Relaxed structures: Sc2InGaO6

Biaxial strain was applied to Sc2InGaO6 in the (0001) plane. Positive strain is tensile. The atoms and the rest of the lattice relaxed, so that the only stress is the imposed one.

Sc2InGaO6 (R3), -0.75% biaxial strain in the (0001) plane, relaxed in PBEsol (VASP):
{"group": "R3", "cell": {"a": 5.261, "c": 14.101}, "sites": [["Ga", "3a", 0, 0, 0.3533], ["In", "3a", 0, 0, 0.6413], ["O", "9b", 0.0332, 0.3443, 0.4179], ["O", "9b", 0.0542, 0.6855, 0.9187], ["Sc", "3a", 0, 0, 0.1414], ["Sc", "3a", 0, 0, 0.8543]]}

Sc2InGaO6 (R3), -1.5% biaxial strain in the (0001) plane, relaxed in PBEsol (VASP):
{"group": "R3", "cell": {"a": 5.221, "c": 14.205}, "sites": [["Ga", "3a", 0, 0, 0.3527], ["In", "3a", 0, 0, 0.642], ["O", "9b", 0.0327, 0.3439, 0.4178], ["O", "9b", 0.0542, 0.686, 0.9188], ["Sc", "3a", 0, 0, 0.1417], ["Sc", "3a", 0, 0, 0.8539]]}

Sc2InGaO6 (R3), -2.25% biaxial strain in the (0001) plane, relaxed in PBEsol (VASP):
{"group": "R3", "cell": {"a": 5.181, "c": 14.31}, "sites": [["Ga", "3a", 0, 0, 0.352], ["In", "3a", 0, 0, 0.6428], ["O", "9b", 0.0323, 0.3435, 0.4177], ["O", "9b", 0.0541, 0.6865, 0.9189], ["Sc", "3a", 0, 0, 0.142], ["Sc", "3a", 0, 0, 0.8535]]}

Sc2InGaO6 (R3), -2.25% biaxial strain in the (0001) plane, other dimensions held, relaxed in PBEsol (VASP):
{"group": "R3", "cell": {"a": 5.181, "c": 14.0}, "sites": [["Ga", "3a", 0, 0, 0.3528], ["In", "3a", 0, 0, 0.6409], ["O", "9b", 0.0337, 0.3437, 0.4181], ["O", "9b", 0.0553, 0.687, 0.9191], ["Sc", "3a", 0, 0, 0.1409], ["Sc", "3a", 0, 0, 0.8539]]}
